Crystal record: CaAu3Ga (I4mm)

This crystal was built from SrAu3Ga (Fmm2) by replacing Sr by Ca.

VASP relaxed the cell in PBEsol, with PBE PAW potentials (Ca_sv, Ga_d, Au), a 520 eV cutoff, Gaussian smearing of 0.1 eV. A copy was also relaxed with the machine-learned potential MACE-MPA-0 and r2SCAN (VASP).

Computing times, on virtual CPUs of a shared Intel Xeon server
Method | k-points | One run
PBEsol (VASP) | 9×9×9 | 84 s on 2 CPUs
r2SCAN (VASP) | 9×9×9 | 55 s on 6 CPUs
MACE-MPA-0 | n/a | under 1 s on 1 CPU
One run is the wall time to compute the 5-atom cell from scratch, at fixed geometry with those k-points, plus any analysis of its bands, orbitals and charges, which differs between methods.

The density of states is a broadened average over interpolated bands, and can be 20% or more from the value at the Fermi level itself.

The crystal is tetragonal (I4mm). Its primitive cell in extended XYZ format, in Å:
5
Lattice="0 2.9524 5.7815 2.9524 0 5.7815 2.9524 2.9524 0" pbc="T T T"
Ga 2.952 2.952 4.388
Ca 2.952 2.952 0.005
Au 2.952 2.952 6.824
Au 1.476 1.476 2.914
Au 4.429 4.429 8.695

Formation energy (eV/atom): PBEsol gives −0.505, MACE-MPA-0 gives −0.517, r2SCAN gives −0.554
Volume per atom (Å³): PBEsol gives 20.16, MACE-MPA-0 gives 21.63, r2SCAN gives 20.77
Bulk modulus (GPa): MACE-MPA-0 gives 69
Density of states at E_F (states/eV per atom): PBEsol gives 0.38, r2SCAN gives 0.35

It has no band gap in PBEsol.

At 0 K, MACE-MPA-0 finds no imaginary vibration in a supercell of 80 atoms.